Relaxed structures from a DFT study of Si on Zr's site in Pb2ZrTiO6 (R3m)

They can include metastable forms and reference structures, such as a clean host or a free molecule. Learned potentials proposed many of the starting structures, and made any amorphous part.

A periodic cell (O36Pb12SiTi6Zr5, charge +2), relaxed in HSE06:
60
Lattice="5.7339 -6.621 -4.7477 -2.867 8.2762 -4.7477 5.7339 6.621 4.7477" pbc="T T T"
O 3.213 0.328 -7.872
O 1.854 2.541 -7.844
Ti 2.777 1.604 -6.148
O 4.264 0.809 -5.367
O 5.597 -1.701 -5.271
O 2.946 3.235 -5.309
O 1.41 5.723 -5.334
O 4.352 5.691 -5.295
O 7.141 5.84 -5.237
Pb 5.45 3.324 -4.855
Pb 2.971 -1.688 -4.834
Pb -2.246 8.614 -4.447
Zr 8.585 5.014 -4.035
Zr 2.743 4.921 -3.858
Zr 5.727 0.026 -3.82
Si 0.43 10.148 -3.4
O 4.354 4.118 -2.854
O 2.871 6.704 -2.907
O -0.931 9.337 -2.947
O 7.128 -0.994 -2.841
O 4.154 -0.867 -2.844
O 5.596 1.756 -2.767
O 1.349 4.007 -2.759
O 4.367 8.993 -2.832
O 1.637 9.242 -2.76
O 7.173 4.165 -2.712
Pb 8.736 1.529 -2.623
Pb 5.341 6.599 -2.599
Pb 5.887 -3.146 -2.459
Pb -0.014 6.606 -2.442
Pb 2.798 1.592 -2.161
Ti 2.89 -1.805 -1.574
Ti -0.188 3.396 -1.607
Ti 5.929 3.393 -1.647
Ti 8.657 -1.652 -1.448
Ti 2.811 8.273 -1.415
O 0.952 2.16 -0.672
O 9.757 2.607 -0.74
O 4.328 12.15 -0.7
O 2.455 -0.266 -0.608
O 8.517 -0.035 -0.561
O 4.217 7.326 -0.628
O 7.14 7.419 -0.634
O 5.498 4.833 -0.495
O 1.4 7.437 -0.53
O 6.936 2.424 -0.413
O 2.963 9.787 -0.355
O 3.806 2.174 -0.185
Pb 5.545 9.918 -0.138
Pb 5.754 0.187 -0.016
Pb 2.957 4.833 -0.02
Zr 8.685 1.604 0.768
Zr 5.697 6.585 0.814
O 5.418 8.385 1.708
O 8.579 3.368 1.783
O 7.114 5.609 1.809
O 4.408 10.895 1.827
O 4.105 5.82 1.859
O 3.042 3.366 1.954
Pb 6.011 3.432 2.014

A periodic cell (O36Pb12SiTi6Zr5, charge +1, net moment 1 μB), relaxed in HSE06:
60
Lattice="5.7339 -6.621 -4.7477 -2.867 8.2762 -4.7477 5.7339 6.621 4.7477" pbc="T T T"
O 4.16 2.568 -7.526
Ti 2.891 1.66 -6.163
O 5.919 -1.777 -5.264
O 4.324 0.807 -5.321
O 1.366 5.512 -5.346
O 4.3 5.824 -5.265
O 7.135 5.752 -5.321
O 4.538 -4.219 -5.174
O 2.8 3.216 -5.185
Pb 0.294 3.377 -4.891
Pb 5.843 3.291 -4.794
Zr 5.734 -0.048 -3.957
Zr 8.642 5.031 -3.961
Zr 2.93 4.979 -3.881
O 0.975 9.235 -3.074
O 5.976 1.717 -2.972
O 2.591 6.861 -3.036
O 3.984 9.127 -2.961
O 4.366 -1.028 -2.891
O 7.361 -0.844 -2.921
O 7.096 4.155 -2.946
O 8.524 6.694 -2.85
O 1.411 4.029 -2.817
O 4.395 4.089 -2.806
O 7.132 9.013 -2.816
O 0.172 1.656 -2.67
Pb 5.467 -3.2 -2.589
Pb 0.105 6.854 -2.562
Pb 8.409 1.545 -2.549
Pb 6.048 6.646 -2.501
Pb 2.878 1.683 -2.205
Ti -0.156 3.394 -1.655
Ti 2.807 -1.773 -1.574
Ti 5.849 3.409 -1.57
Ti 8.521 -1.656 -1.447
Ti 2.992 8.24 -1.427
O 7.387 2.578 -0.682
O 1.45 7.418 -0.689
O 3.126 -0.258 -0.645
O 8.649 -0.017 -0.592
O 4.661 2.34 -0.629
O 5.899 4.954 -0.563
O 2.744 9.856 -0.573
O 4.303 12.302 -0.616
O 4.308 7.437 -0.534
O 7.191 7.431 -0.536
O 1.875 2.185 -0.188
Pb -0.018 0.303 -0.081
Pb 8.521 4.912 -0.09
Pb 2.78 4.822 0
Pb 5.229 0.267 0.057
Zr 8.508 1.588 0.819
Zr 5.756 6.626 0.931
Si 2.487 1.826 1.301
O 8.673 3.339 1.796
O 2.775 3.305 1.944
O 4.309 5.59 1.85
O 7.301 5.667 1.864
O 4.341 10.673 1.962
Pb 5.51 3.364 2.235

A periodic cell (O36Pb12SiTi6Zr5), relaxed in HSE06:
60
Lattice="5.7339 -6.621 -4.7477 -2.867 8.2762 -4.7477 5.7339 6.621 4.7477" pbc="T T T"
O 3.08 0.164 -7.588
O 1.67 2.48 -7.601
Ti 2.712 1.566 -6.197
O 5.562 -1.6 -5.355
O 4.351 0.956 -5.356
O 3.009 3.281 -5.356
O 1.466 5.702 -5.397
O 4.355 5.727 -5.29
O 7.157 5.84 -5.263
Pb 2.977 -1.761 -4.825
Pb 5.429 3.241 -4.848
Zr 5.752 -0.008 -3.861
Zr 2.755 4.944 -3.912
Zr 8.557 5.092 -3.934
O -1.021 9.248 -3.163
O 4.168 -0.936 -2.961
O 7.152 -1.023 -2.873
O 1.238 4.084 -2.926
O 2.902 6.686 -2.894
O 4.277 8.996 -2.864
O 4.3 4.074 -2.839
O 7.112 4.108 -2.753
O 1.53 9.148 -2.817
O 5.56 1.712 -2.746
Pb 5.964 -3.335 -2.483
Pb 8.817 1.7 -2.54
Pb 5.32 6.555 -2.528
Pb -0.108 6.842 -2.481
Pb 2.903 1.648 -2.202
Ti 2.952 -1.736 -1.571
Ti -0.058 3.429 -1.57
Ti 5.905 3.362 -1.622
Ti 8.646 -1.633 -1.442
Ti 2.819 8.31 -1.418
O 2.796 -0.187 -0.704
O 1.18 2.511 -0.668
O 8.536 -0.027 -0.561
O 9.863 2.568 -0.614
O 5.521 4.883 -0.55
O 4.24 7.406 -0.586
O 4.347 12.265 -0.576
O 6.969 2.438 -0.462
O 7.17 7.414 -0.508
O 1.415 7.467 -0.526
O 2.909 9.87 -0.494
O 3.898 2.251 -0.193
Pb 0.452 0.266 -0.119
Pb 5.546 9.975 -0.07
Pb 5.742 0.168 -0.02
Pb 2.919 4.779 0.008
Zr 8.711 1.561 0.862
Zr 5.701 6.563 0.854
Si 3.223 1.815 1.262
O 8.503 3.335 1.809
O 4.262 10.658 1.803
O 7.102 5.604 1.88
O 4.124 5.718 1.85
O 5.505 8.299 1.856
O 2.936 3.276 1.956
Pb 5.995 3.402 2.196

A periodic cell (O36Pb12SiTi6Zr5, charge -2), relaxed in HSE06:
60
Lattice="5.7339 -6.621 -4.7477 -2.867 8.2762 -4.7477 5.7339 6.621 4.7477" pbc="T T T"
O 4.377 2.642 -6.744
Ti 2.838 1.663 -6.085
O 5.64 -1.604 -5.391
O 1.412 5.695 -5.437
O 4.258 5.683 -5.34
O 7.059 5.703 -5.33
O 4.038 0.697 -5.022
O 2.526 3.148 -4.956
Pb 0.102 3.297 -4.905
Pb 2.923 -1.573 -4.842
Pb 5.821 3.446 -4.746
Zr 5.787 0.023 -3.91
Zr 2.842 5.02 -3.941
Zr 8.588 5.191 -3.912
Si -0.315 9.797 -3.17
O 4.33 -1.1 -2.966
O 1.08 4.361 -2.99
O 7.168 -1.058 -2.868
O 2.602 6.783 -2.912
O 1.194 9.142 -2.902
O 4.068 9.107 -2.88
O 5.724 1.734 -2.845
O 4.239 4.114 -2.833
O 7.037 4.25 -2.84
O 8.621 6.803 -2.784
O 7.183 9.102 -2.712
Pb 5.672 -3.082 -2.547
Pb 3.069 1.772 -2.479
Pb 8.738 1.917 -2.504
Pb 0.168 6.586 -2.505
Pb 5.833 6.611 -2.392
Pb 2.715 11.444 -2.448
Ti 2.822 -1.776 -1.635
Ti -0.091 3.428 -1.625
Ti 8.549 -1.563 -1.486
Ti 5.819 3.34 -1.481
Ti 2.889 8.248 -1.49
O 3.006 -0.135 -0.862
O 1.393 2.671 -0.935
O 4.392 2.527 -0.623
O 7.184 2.523 -0.595
O 10.015 2.481 -0.583
O 5.633 4.986 -0.571
O 4.182 7.424 -0.578
O 7.016 7.361 -0.564
O 1.322 7.472 -0.605
O 2.714 9.899 -0.587
O 4.291 12.377 -0.576
O 8.512 -0.067 -0.543
Pb 0.776 0.493 -0.165
Pb 5.315 0.255 -0.071
Pb 2.936 4.506 -0.069
Zr 8.636 1.572 0.872
Zr 5.672 6.559 0.926
O 2.796 3.142 1.821
O 8.541 3.336 1.812
O 7.231 5.691 1.805
O 5.575 8.391 1.767
O 4.145 5.59 1.876
O 4.136 10.651 1.877

A periodic cell (O36Pb12SiTi6Zr5, charge +1, net moment 1 μB), relaxed in HSE06:
60
Lattice="5.7339 -6.621 -4.7477 -2.867 8.2762 -4.7477 5.7339 6.621 4.7477" pbc="T T T"
O 4.405 2.335 -7.563
Ti 2.8 1.621 -6.181
O 5.552 -1.62 -5.352
O 7.104 5.682 -5.388
O 4.325 5.808 -5.406
O 4.243 0.776 -5.252
O 2.921 3.33 -5.334
O 1.445 5.907 -5.298
Pb 2.999 -1.543 -4.875
Pb 5.67 3.371 -4.776
Pb 2.691 8.2 -4.762
Zr 8.597 5.073 -3.976
Zr 5.745 0.029 -3.864
Zr 2.798 4.94 -3.902
Si 0.038 9.563 -3.483
O 7.284 -1.153 -3.02
O 4.468 4.273 -2.963
O 7.163 4.028 -2.922
O 1.309 4.102 -2.869
O 2.862 6.733 -2.902
O 4.235 9.038 -2.885
O 7.341 9.112 -2.904
O 4.23 -0.842 -2.806
O 5.693 1.736 -2.815
O 8.589 6.708 -2.819
O 1.465 9.088 -2.812
O 1.551 -0.77 -2.737
Pb 8.675 1.922 -2.551
Pb 5.864 -3.375 -2.475
Pb 5.582 6.559 -2.476
Pb 2.675 11.324 -2.547
Pb -0.058 6.517 -2.428
Pb 2.925 1.672 -2.211
Ti 2.856 -1.879 -1.663
Ti 8.614 -1.573 -1.469
Ti -0.071 3.338 -1.523
Ti 5.9 3.394 -1.532
Ti 2.873 8.177 -1.432
O 8.644 -0.031 -0.598
O 1.25 2.596 -0.575
O 9.916 2.553 -0.604
O 4.306 2.896 -0.634
O 5.943 5.069 -0.639
O 4.293 7.399 -0.564
O 2.944 9.881 -0.589
O 7.142 2.507 -0.532
O 1.423 7.436 -0.543
O 7.168 7.547 -0.485
O 4.35 12.534 -0.5
O 2.961 0.503 -0.196
Pb 0.248 0.158 0.004
Pb 5.64 9.806 -0.04
Pb 2.857 4.468 0.08
Zr 8.607 1.579 0.841
Zr 5.752 6.523 0.909
O 2.854 2.889 1.659
O 4.219 5.42 1.743
O 4.303 10.692 1.802
O 8.587 3.356 1.937
O 5.557 8.316 1.86

A periodic cell (O36Pb12SiTi6Zr5, charge +2), relaxed in DD-RSH-CAM:
60
Lattice="5.7339 -6.621 -4.7477 -2.867 8.2762 -4.7477 5.7339 6.621 4.7477" pbc="T T T"
O 3.216 0.338 -7.879
O 1.864 2.537 -7.846
Ti 2.772 1.61 -6.141
O 4.259 0.822 -5.367
O 5.593 -1.699 -5.298
O 2.95 3.239 -5.314
O 1.408 5.726 -5.344
O 4.354 5.71 -5.304
O 7.159 5.855 -5.239
Pb 2.978 -1.682 -4.825
Pb 5.426 3.327 -4.839
Pb -2.224 8.628 -4.428
Zr 8.584 5.018 -4.037
Zr 5.722 0.03 -3.812
Zr 2.73 4.919 -3.85
Si 0.434 10.15 -3.371
O -0.921 9.342 -2.955
O 7.136 -0.995 -2.855
O 4.153 -0.887 -2.851
O 4.357 4.125 -2.872
O 2.868 6.7 -2.899
O 4.353 8.994 -2.874
O 5.608 1.763 -2.775
O 1.327 4.01 -2.773
O 7.169 4.162 -2.739
O 1.632 9.243 -2.739
Pb 8.747 1.523 -2.605
Pb 5.317 6.601 -2.59
Pb 5.888 -3.133 -2.427
Pb -0.028 6.599 -2.397
Pb 2.794 1.592 -2.108
Ti 5.945 3.4 -1.665
Ti 2.886 -1.813 -1.576
Ti -0.191 3.387 -1.61
Ti 8.67 -1.655 -1.439
Ti 2.795 8.278 -1.404
O 0.941 2.146 -0.688
O 9.762 2.605 -0.735
O 4.329 12.147 -0.704
O 2.429 -0.272 -0.644
O 8.549 -0.021 -0.583
O 4.215 7.34 -0.636
O 7.141 7.43 -0.626
O 5.505 4.842 -0.53
O 1.397 7.443 -0.527
O 6.949 2.443 -0.436
O 2.969 9.794 -0.369
O 3.79 2.158 -0.151
Pb 5.535 9.9 -0.12
Pb 5.766 0.206 0.019
Pb 2.957 4.817 0.003
Zr 8.698 1.598 0.766
Zr 5.694 6.579 0.796
O 5.414 8.366 1.707
O 8.575 3.364 1.781
O 7.109 5.587 1.781
O 4.107 5.798 1.84
O 4.399 10.863 1.819
O 3.052 3.363 1.978
Pb 6.028 3.433 2.025

A periodic cell (O36Pb12SiTi6Zr5, charge +1, net moment 1 μB), relaxed in DD-RSH-CAM:
60
Lattice="5.7339 -6.621 -4.7477 -2.867 8.2762 -4.7477 5.7339 6.621 4.7477" pbc="T T T"
O 4.146 2.586 -7.491
Ti 2.906 1.661 -6.163
O 1.358 5.525 -5.37
O 5.901 -1.751 -5.31
O 4.321 0.824 -5.316
O 4.3 5.827 -5.267
O 7.133 5.767 -5.322
O 4.539 -4.2 -5.2
O 2.771 3.222 -5.194
Pb 0.315 3.365 -4.886
Pb 5.699 -6.278 -4.799
Pb 5.868 3.273 -4.782
Zr 5.739 -0.057 -3.967
Zr 2.945 4.967 -3.885
Zr 8.64 5.047 -3.949
Si -0.389 10.1 -3.408
O 0.95 9.217 -3.086
O 5.997 1.705 -2.988
O 2.596 6.866 -3.041
O 4.367 -1.049 -2.928
O 7.357 -0.87 -2.93
O 1.37 4.073 -2.857
O 7.097 4.148 -2.95
O 7.137 9.02 -2.854
O 4 9.117 -2.926
O 4.404 4.089 -2.819
O 8.517 6.699 -2.838
O 0.159 1.678 -2.691
Pb 5.457 -3.2 -2.586
Pb 8.41 1.539 -2.529
Pb 6.057 6.652 -2.471
Pb 0.141 6.812 -2.519
Pb 2.893 1.633 -2.141
Ti -0.174 3.41 -1.68
Ti 2.801 -1.795 -1.581
Ti 5.866 3.42 -1.586
Ti 8.514 -1.663 -1.439
Ti 3.012 8.25 -1.412
O 3.137 -0.257 -0.707
O 4.683 2.314 -0.658
O 7.378 2.575 -0.687
O 1.464 7.418 -0.696
O 8.631 -0.009 -0.607
O 5.9 4.948 -0.582
O 7.188 7.44 -0.551
O 2.737 9.858 -0.576
O 4.287 12.314 -0.626
O 4.312 7.437 -0.524
O 1.891 2.173 -0.15
Pb 8.529 4.909 -0.071
Pb 2.809 4.808 0.034
Pb 5.205 0.262 0.084
Zr 8.477 1.586 0.823
Zr 5.762 6.638 0.934
O 8.664 3.337 1.794
O 4.313 5.586 1.835
O 7.296 5.65 1.849
O 2.782 3.296 1.973
O 4.329 10.682 1.951
Pb 5.523 3.384 2.274
